Relaxed structures: Ru2CoAg

In Ru2CoAg, every Ru atom was replaced by Cu or W. Each began in the structure of Ru2CoAg, and the atoms and the lattice relaxed within its symmetry.

W2CoAg (Pmmm), held on the lattice of Ru2CoAg, spin-polarized, relaxed in PBE (VASP) (doubtful):
{"group": "Pmmm", "cell": {"a": 2.654, "b": 3.688, "c": 5.784}, "sites": [["Ag", "1h", 0.5, 0.5, 0.5], ["Co", "1f", 0.5, 0.5, 0], ["W", "2q", 0, 0, 0.2201]]}
